Relaxed structures: HfZrSe4

Biaxial strain was applied to a sheet of HfZrSe4 in its plane. Positive strain is tensile. Only the atoms relaxed in the strained cells.

A sheet of HfZrSe4, +1% biaxial strain in its plane, relaxed in PBEsol (VASP):
6
Lattice="0 3.7667 0 -6.5092 0 0 0 0 16.1891" pbc="T T F"
Se -4.356 0 6.534
Se -1.066 1.883 6.54
Hf 0 0 8.095
Zr -3.255 1.883 8.095
Se -5.443 1.883 9.649
Se -2.153 0 9.655

A sheet of HfZrSe4, +2% biaxial strain in its plane, relaxed in PBEsol (VASP):
6
Lattice="0 3.804 0 -6.5737 0 0 0 0 16.1891" pbc="T T F"
Se -4.4 0 6.552
Se -1.076 1.902 6.557
Hf 0 0 8.095
Zr -3.287 1.902 8.095
Se -2.174 0 9.638
Se -5.498 1.902 9.632

A sheet of HfZrSe4, +3% biaxial strain in its plane, relaxed in PBEsol (VASP):
6
Lattice="0 3.8413 0 -6.6381 0 0 0 0 16.1891" pbc="T T F"
Se -4.443 0 6.569
Se -1.086 1.921 6.574
Hf 0 0 8.095
Zr -3.319 1.921 8.095
Se -2.195 0 9.62
Se -5.552 1.921 9.615
